Relaxed structures: Sr2Pt3Zn6

Films of Sr2Pt3Zn6 with (10-10) faces were cut to different thicknesses. Each has the bulk's composition, and bare surfaces. Indices refer to the conventional cell of the ordered crystal (P-62m). The in-plane lattice was held at the bulk's, and all atoms relaxed.

Sr2Pt3Zn6 (P-62m), relaxed in PBEsol:
{"group": "P-62m", "cell": {"a": 7.705, "c": 4.1}, "sites": [["Pt", "3g", 0, 0.622, 0.5], ["Sr", "2c", "1/3", "2/3", 0], ["Zn", "3f", 0, 0.8109, 0], ["Zn", "3g", 0, 0.2861, 0.5]]}

The (10-10) surface of Sr2Pt3Zn6 (P-62m), 6.7 Å film, relaxed in r2SCAN:
11
Lattice="4.1439 0 0 0 7.7635 0 0 0 18.044" pbc="T T F"
Pt 2.072 5.345 6.701
Sr 0 7.717 6.783
Zn 2.072 2.918 7.417
Zn 0 4.518 7.714
Pt 2.072 0.932 9.022
Zn 0 2.345 9.022
Zn 2.072 6.189 9.022
Zn 0 4.518 10.33
Zn 2.072 2.918 10.627
Pt 2.072 5.345 11.343
Sr 0 7.717 11.261

The (10-10) surface of Sr2Pt3Zn6 (P-62m), 6.7 Å film, relaxed in PBEsol:
11
Lattice="4.0998 0 0 0 7.7053 0 0 0 18.044" pbc="T T F"
Pt 2.05 5.317 6.67
Sr 0 7.655 6.807
Zn 2.05 2.907 7.441
Zn 0 4.505 7.73
Pt 2.05 0.894 9.022
Zn 0 2.324 9.022
Zn 2.05 6.097 9.022
Zn 0 4.505 10.314
Zn 2.05 2.907 10.603
Sr 0 7.655 11.237
Pt 2.05 5.317 11.374

The (10-10) surface of Sr2Pt3Zn6 (P-62m), 13.3 Å film, relaxed in r2SCAN:
22
Lattice="4.1439 0 0 0 7.7635 0 0 0 24.717" pbc="T T F"
Pt 2.072 5.396 6.658
Sr 0 7.751 6.747
Zn 2.072 2.962 7.378
Zn 0 4.567 7.682
Pt 2.072 0.948 8.918
Zn 0 2.377 9.031
Zn 2.072 6.158 9.049
Zn 0 4.571 10.253
Zn 2.072 2.7 10.947
Sr 0 7.733 11.24
Pt 2.072 5.301 11.5
Pt 2.072 1.419 13.217
Sr 0 3.851 13.477
Zn 2.072 6.581 13.77
Zn 0 0.689 14.464
Zn 2.072 2.276 15.668
Zn 0 6.259 15.686
Pt 2.072 4.83 15.799
Zn 0 0.685 17.035
Zn 2.072 6.844 17.339
Sr 0 3.869 17.97
Pt 2.072 1.514 18.059

The (10-10) surface of Sr2Pt3Zn6 (P-62m), 13.3 Å film, relaxed in PBEsol:
22
Lattice="4.0998 0 0 0 7.7053 0 0 0 24.717" pbc="T T F"
Pt 2.05 5.377 6.663
Sr 0 7.692 6.786
Zn 2.05 2.96 7.436
Zn 0 4.554 7.723
Pt 2.05 0.91 8.928
Zn 0 2.355 9.054
Zn 2.05 6.076 9.077
Zn 0 4.535 10.277
Zn 2.05 2.689 10.928
Sr 0 7.669 11.243
Pt 2.05 5.268 11.543
Pt 2.05 1.415 13.174
Sr 0 3.816 13.474
Zn 2.05 6.541 13.789
Zn 0 0.682 14.44
Zn 2.05 2.223 15.641
Zn 0 6.208 15.663
Pt 2.05 4.763 15.789
Zn 0 0.702 16.994
Zn 2.05 6.813 17.281
Sr 0 3.839 17.931
Pt 2.05 1.524 18.054

The (10-10) surface of Sr2Pt3Zn6 (P-62m), 20.0 Å film, relaxed in r2SCAN:
33
Lattice="4.1439 0 0 0 7.7635 0 0 0 31.39" pbc="T T F"
Pt 2.072 5.399 6.625
Sr 0 7.759 6.714
Zn 2.072 2.959 7.325
Zn 0 4.581 7.656
Pt 2.072 0.962 8.885
Zn 0 2.394 8.996
Zn 2.072 6.168 9.02
Zn 0 4.591 10.222
Zn 2.072 2.725 10.913
Sr 0 7.754 11.212
Pt 2.072 5.323 11.481
Pt 2.072 1.43 13.175
Sr 0 3.852 13.449
Zn 2.072 6.607 13.75
Zn 0 0.709 14.429
Zn 2.072 2.215 15.695
Pt 2.072 4.828 15.695
Zn 0 6.276 15.695
Zn 0 0.709 16.961
Zn 2.072 6.607 17.64
Sr 0 3.852 17.941
Pt 2.072 1.43 18.215
Pt 2.072 5.323 19.909
Sr 0 7.754 20.178
Zn 2.072 2.725 20.477
Zn 0 4.591 21.168
Zn 0 2.394 22.394
Zn 2.072 6.168 22.37
Pt 2.072 0.962 22.505
Zn 0 4.581 23.734
Zn 2.072 2.959 24.066
Sr 0 7.759 24.676
Pt 2.072 5.399 24.765

The (10-10) surface of Sr2Pt3Zn6 (P-62m), 20.0 Å film, relaxed in PBEsol:
33
Lattice="4.0998 0 0 0 7.7053 0 0 0 31.39" pbc="T T F"
Pt 2.05 5.378 6.657
Sr 0 7.7 6.783
Zn 2.05 2.954 7.402
Zn 0 4.565 7.721
Pt 2.05 0.927 8.925
Zn 0 2.374 9.045
Zn 2.05 6.09 9.073
Zn 0 4.559 10.271
Zn 2.05 2.715 10.924
Sr 0 7.694 11.241
Pt 2.05 5.294 11.546
Pt 2.05 1.43 13.165
Sr 0 3.818 13.468
Zn 2.05 6.571 13.791
Zn 0 0.704 14.433
Zn 2.05 2.168 15.695
Pt 2.05 4.758 15.695
Zn 0 6.222 15.695
Zn 0 0.704 16.957
Zn 2.05 6.571 17.599
Sr 0 3.818 17.922
Pt 2.05 1.43 18.225
Pt 2.05 5.294 19.844
Sr 0 7.694 20.149
Zn 2.05 2.715 20.466
Zn 0 4.559 21.12
Zn 0 2.374 22.345
Zn 2.05 6.09 22.317
Pt 2.05 0.927 22.465
Zn 0 4.565 23.669
Zn 2.05 2.954 23.988
Sr 0 7.7 24.607
Pt 2.05 5.378 24.733
